Crystal record: MgZn4S5 (I-4)

The starting structure is that of ZnS (F-43m), with 1/5 of the Zn replaced by Mg in one ordered arrangement.

Structure relaxed by PBEsol in the program GPAW. Also run on that structure: the hybrid PBE0@PBE (GPAW) and r2SCAN+rVV10 (VASP). Relaxed separately: the machine-learned potential MACE-MPA-0.

Computing times, on virtual CPUs of a shared server
Method | k-points | One run
PBEsol (GPAW) | 6×6×6 | 3.1 min on 4 CPUs
r2SCAN+rVV10 (VASP) | 6×6×6 | not given
PBE0@PBE (GPAW) | 3×3×3 | 2.9 min on 2 CPUs
MACE-MPA-0 | n/a | under 1 s on 1 CPU
One run is the wall time to compute the 10-atom cell from scratch, at fixed geometry with those k-points, plus any analysis of its bands, orbitals and charges, which differs between methods.

The formation energy's elemental references include the S8 molecule.

Tetragonal, I-4 (No. 82), with a = 8.559 Å, c = 5.421 Å
Mg 2a (0, 0, 0)
S 2d (1/2, 0, 1/4), 8g (0.104, 0.206, 0.261)
Zn 8g (0.197, 0.401, 0.001)

Mg has 4 S at 2.43 Å; Zn has 4 S at 2.32 to 2.33 Å.

Property | Method and value
Band gap (eV) | PBEsol gives 2.31, PBE0@PBE gives 4.33, r2SCAN+rVV10 gives 2.98
Formation energy (eV/atom) | PBEsol gives −0.942, MACE-MPA-0 gives −0.932
Volume per atom (Å³) | PBEsol gives 19.86, MACE-MPA-0 gives 20.77
Bulk modulus (GPa) | PBEsol gives 74, MACE-MPA-0 gives 68
Shear modulus (GPa) | PBEsol gives 30, MACE-MPA-0 gives 27
Debye temperature from elasticity (K) | PBEsol gives 348, MACE-MPA-0 gives 336
Highest TO phonon at Γ (cm⁻¹) | PBEsol gives 361, MACE-MPA-0 gives 328

In PBEsol the gap is direct; the valence edge is mainly S p; the conduction edge is mainly S s and Zn s.

At 0 K, PBEsol finds no imaginary vibration at the zone centre.